Relaxed structures: GeSiC

Superlattices of GeSiC and SnSiC were built with (001) interfaces. Each has n planes of Ge and then n of Sn, and n was varied. Indices refer to the conventional cell of the ordered crystal (I-4m2). Each stands free: its atoms and lattice relaxed, so the two kinds of layer share one in-plane lattice. The two pure crystals are given unstrained, in the same structure.

GeSiC (I-4m2), relaxed in vdW-DF2 (VASP):
{"group": "I-4m2", "cell": {"a": 3.48, "c": 15.061}, "sites": [["C", "4e", 0, 0, 0.3279], ["Ge", "2a", 0, 0, 0], ["Ge", "2c", 0, 0.5, 0.25], ["Si", "4f", 0, 0.5, 0.6028]]}

SnGeSi2C2 (I-4m2), 1 + 1 superlattice, unstable to distortion according to a learned potential, relaxed in r2SCAN (VASP):
{"group": "I-4m2", "cell": {"a": 3.102, "c": 20.013}, "sites": [["C", "4e", 0, 0, 0.1903], ["Ge", "2d", 0, 0.5, 0.75], ["Si", "4f", 0, 0.5, 0.1364], ["Sn", "2b", 0, 0, 0.5]]}

SnGeSi2C2 (I-4m2), 1 + 1 superlattice, unstable to distortion according to a learned potential, relaxed in PBEsol (VASP):
{"group": "I-4m2", "cell": {"a": 3.094, "c": 19.844}, "sites": [["C", "4e", 0, 0, 0.1898], ["Ge", "2d", 0, 0.5, 0.75], ["Si", "4f", 0, 0.5, 0.1352], ["Sn", "2b", 0, 0, 0.5]]}

SnGeSi2C2 (I-4m2), 1 + 1 superlattice, unstable to distortion according to a learned potential, relaxed in vdW-DF2 (VASP):
{"group": "I-4m2", "cell": {"a": 3.203, "c": 20.827}, "sites": [["C", "4e", 0, 0, 0.1908], ["Ge", "2d", 0, 0.5, 0.75], ["Si", "4f", 0, 0.5, 0.1384], ["Sn", "2b", 0, 0, 0.5]]}

SnGeSi2C2 (Pmm2), 2 + 2 superlattice, relaxed in PBEsol (VASP):
{"group": "Pmm2", "cell": {"a": 3.305, "b": 3.487, "c": 15.777}, "sites": [["C", "1a", 0, 0, 0.19], ["C", "1a", 0, 0, 0.8275], ["C", "1d", 0.5, 0.5, 0.3325], ["C", "1d", 0.5, 0.5, 0.655], ["Ge", "1a", 0, 0, 0.496], ["Ge", "1b", 0, 0.5, 0.2602], ["Si", "1b", 0, 0.5, 0.5918], ["Si", "1b", 0, 0.5, 0.8794], ["Si", "1c", 0.5, 0, 0.1278], ["Si", "1c", 0.5, 0, 0.3918], ["Sn", "1c", 0.5, 0, 0.7383], ["Sn", "1d", 0.5, 0.5, 0.0098]]}

SnGeSi2C2 (Pmm2), 2 + 2 superlattice, relaxed in vdW-DF2 (VASP):
{"group": "Pmm2", "cell": {"a": 3.548, "b": 3.567, "c": 15.954}, "sites": [["C", "1a", 0, 0, 0.1861], ["C", "1a", 0, 0, 0.8279], ["C", "1d", 0.5, 0.5, 0.333], ["C", "1d", 0.5, 0.5, 0.6536], ["Ge", "1a", 0, 0, 0.494], ["Ge", "1b", 0, 0.5, 0.2602], ["Si", "1b", 0, 0.5, 0.5897], ["Si", "1b", 0, 0.5, 0.8872], ["Si", "1c", 0.5, 0, 0.124], ["Si", "1c", 0.5, 0, 0.398], ["Sn", "1c", 0.5, 0, 0.7401], ["Sn", "1d", 0.5, 0.5, 0.0062]]}

SnSiC (I-4m2), relaxed in PBEsol (VASP) (doubtful: it relaxed to a cell whose proportions differ from the given one's by over 8%):
{"group": "I-4m2", "cell": {"a": 3.414, "c": 17.145}, "sites": [["C", "4e", 0, 0, 0.1702], ["Si", "4f", 0, 0.5, 0.118], ["Sn", "2b", 0, 0, 0.5], ["Sn", "2d", 0, 0.5, 0.75]]}

SnSiC (I-4m2), relaxed in vdW-DF2 (VASP):
{"group": "I-4m2", "cell": {"a": 3.638, "c": 16.909}, "sites": [["C", "4e", 0, 0, 0.1679], ["Si", "4f", 0, 0.5, 0.1122], ["Sn", "2b", 0, 0, 0.5], ["Sn", "2d", 0, 0.5, 0.75]]}
